Relaxed structures: NaPd3O4

One point defect at a time was put into NaPd3O4: Pd-on-Na antisite; Pd vacancy; Na-on-Pd antisite. The perfect cell has 32 atoms. Its lattice was held, and the atoms relaxed.

NaPd3O4 (Pm-3n), relaxed in r2SCAN (VASP):
{"group": "Pm-3n", "cell": {"a": 5.672}, "sites": [["Na", "2a", 0, 0, 0], ["O", "8e", 0.25, 0.25, 0.25], ["Pd", "6c", 0, 0.5, 0.25]]}

A neutral Pd-on-Na antisite in NaPd3O4 (Pm-3n), 32-atom cell, relaxed in r2SCAN (VASP):
{"group": "Fm-3", "cell": {"a": 11.345}, "sites": [["Na", "4b", 0, 0, 0.5], ["Na", "8c", 0.25, 0.25, 0.25], ["O", "32f", 0.1204, 0.1204, 0.1204], ["O", "32f", 0.1264, 0.1264, 0.3736], ["Pd", "4a", 0, 0, 0], ["Pd", "48h", 0, 0.1254, 0.2507]]}

A neutral Pd-on-Na antisite in NaPd3O4 (Pm-3n), 32-atom cell, relaxed in PBE (VASP):
{"group": "Fm-3", "cell": {"a": 11.459}, "sites": [["Na", "4b", 0, 0, 0.5], ["Na", "8c", 0.25, 0.25, 0.25], ["O", "32f", 0.1185, 0.1185, 0.1185], ["O", "32f", 0.127, 0.127, 0.373], ["Pd", "4a", 0, 0, 0], ["Pd", "48h", 0, 0.1254, 0.2507]]}

A neutral Pd vacancy in NaPd3O4 (Pm-3n), 32-atom cell, relaxed in r2SCAN (VASP):
{"group": "I-42m", "cell": {"a": 8.022, "c": 11.345}, "sites": [["Na", "8i", 0.2425, 0.2425, 0.3787], ["O", "8f", 0, 0.2505, 0], ["O", "8g", 0, 0.2566, 0.5], ["O", "16j", 0.0002, 0.2502, 0.7514], ["Pd", "2a", 0, 0, 0], ["Pd", "4e", 0, 0, 0.2473], ["Pd", "16j", 0.1215, 0.3742, 0.6235]]}

A neutral Pd vacancy in NaPd3O4 (Pm-3n), 32-atom cell, relaxed in PBE (VASP):
{"group": "I-42m", "cell": {"a": 8.103, "c": 11.459}, "sites": [["Na", "8i", 0.2429, 0.2429, 0.3785], ["O", "8f", 0, 0.2502, 0], ["O", "8g", 0, 0.2595, 0.5], ["O", "16j", 0.0004, 0.2501, 0.7516], ["Pd", "2a", 0, 0, 0], ["Pd", "4e", 0, 0, 0.247], ["Pd", "16j", 0.1216, 0.3749, 0.6236]]}

A neutral Na-on-Pd antisite in NaPd3O4 (Pm-3n), 32-atom cell, relaxed in r2SCAN (VASP):
{"group": "I-42m", "cell": {"a": 8.022, "c": 11.345}, "sites": [["Na", "2b", 0, 0, 0.5], ["Na", "8i", 0.248, 0.248, 0.3765], ["O", "8f", 0, 0.2492, 0], ["O", "8g", 0, 0.2639, 0.5], ["O", "16j", 0, 0.2497, 0.2506], ["Pd", "2a", 0, 0, 0], ["Pd", "4e", 0, 0, 0.2473], ["Pd", "16j", 0.1218, 0.3769, 0.1244]]}

A neutral Na-on-Pd antisite in NaPd3O4 (Pm-3n), 32-atom cell, relaxed in PBE (VASP):
{"group": "I-42m", "cell": {"a": 8.103, "c": 11.459}, "sites": [["Na", "2b", 0, 0, 0.5], ["Na", "8i", 0.2483, 0.2483, 0.3765], ["O", "8f", 0, 0.249, 0], ["O", "8g", 0, 0.2658, 0.5], ["O", "16j", 0.0005, 0.2496, 0.7499], ["Pd", "2a", 0, 0, 0], ["Pd", "4e", 0, 0, 0.2467], ["Pd", "16j", 0.1216, 0.3768, 0.1245]]}
